Relaxed structures: Au2InSb

The In and Sb atoms of Au2InSb were arranged in different patterns on the sites that they share. All patterns used one cell of 16 atoms with 8 of these sites, and the atoms and the lattice relaxed.

Au2InSb (Pm), relaxed in r2SCAN (VASP):
{"group": "Pm", "cell": {"a": 4.133, "b": 3.953, "c": 5.582, "beta": 104.35}, "sites": [["Au", "1a", 0.834, 0, 0.8025], ["Au", "1b", 0.1678, 0.5, 0.1968], ["In", "1a", 0.6863, 0, 0.2852], ["Sb", "1b", 0.3119, 0.5, 0.7154]]}

Au2InSb (P21/m), P21/m order with 60% unlike pairs, relaxed in r2SCAN (VASP):
{"group": "P2_1/m", "cell": {"a": 6.205, "b": 3.774, "c": 7.799, "beta": 105.47}, "sites": [["Au", "2e", 0.1892, 0.75, 0.4872], ["Au", "2e", 0.3163, 0.25, 0.0074], ["In", "2e", 0.487, 0.25, 0.7014], ["Sb", "2e", 0.0044, 0.75, 0.7935]]}

Au2InSb (P21/m), P21/m order with 60% unlike pairs, relaxed in PBEsol (VASP):
{"group": "P2_1/m", "cell": {"a": 6.134, "b": 3.69, "c": 7.812, "beta": 105.47}, "sites": [["Au", "2e", 0.1816, 0.75, 0.4866], ["Au", "2e", 0.3229, 0.25, 0.0099], ["In", "2e", 0.4872, 0.25, 0.6977], ["Sb", "2e", 0.0061, 0.75, 0.7983]]}

Au2InSb (P-1), relaxed in PBEsol (VASP):
{"group": "P-1", "cell": {"a": 7.132, "b": 7.143, "c": 7.802, "alpha": 75.76, "beta": 75.96, "gamma": 64.07}, "sites": [["Au", "2i", 0.0451, 0.2855, 0.9911], ["Au", "2i", 0.2119, 0.9609, 0.5171], ["Au", "2i", 0.2855, 0.5363, 0.488], ["Au", "2i", 0.4702, 0.2104, 0.0193], ["In", "2i", 0.1228, 0.3696, 0.3004], ["In", "2i", 0.3665, 0.6114, 0.8055], ["Sb", "2i", 0.1306, 0.8707, 0.2], ["Sb", "2i", 0.3839, 0.1311, 0.6934]]}

Au2InSb (P21/m), P21/m order with 40% unlike pairs, relaxed in r2SCAN (VASP):
{"group": "P2_1/m", "cell": {"a": 6.039, "b": 3.875, "c": 7.832, "beta": 105.88}, "sites": [["Au", "2e", 0.0701, 0.25, 0.2631], ["Au", "2e", 0.4286, 0.75, 0.24], ["In", "2e", 0.2608, 0.75, 0.5456], ["Sb", "2e", 0.2368, 0.25, 0.9374]]}

Au2InSb (P21/m), P21/m order with 40% unlike pairs, relaxed in PBEsol (VASP):
{"group": "P2_1/m", "cell": {"a": 5.979, "b": 3.821, "c": 7.81, "beta": 106.74}, "sites": [["Au", "2e", 0.0784, 0.25, 0.2664], ["Au", "2e", 0.4231, 0.75, 0.2361], ["In", "2e", 0.2625, 0.75, 0.5501], ["Sb", "2e", 0.2355, 0.25, 0.9367]]}
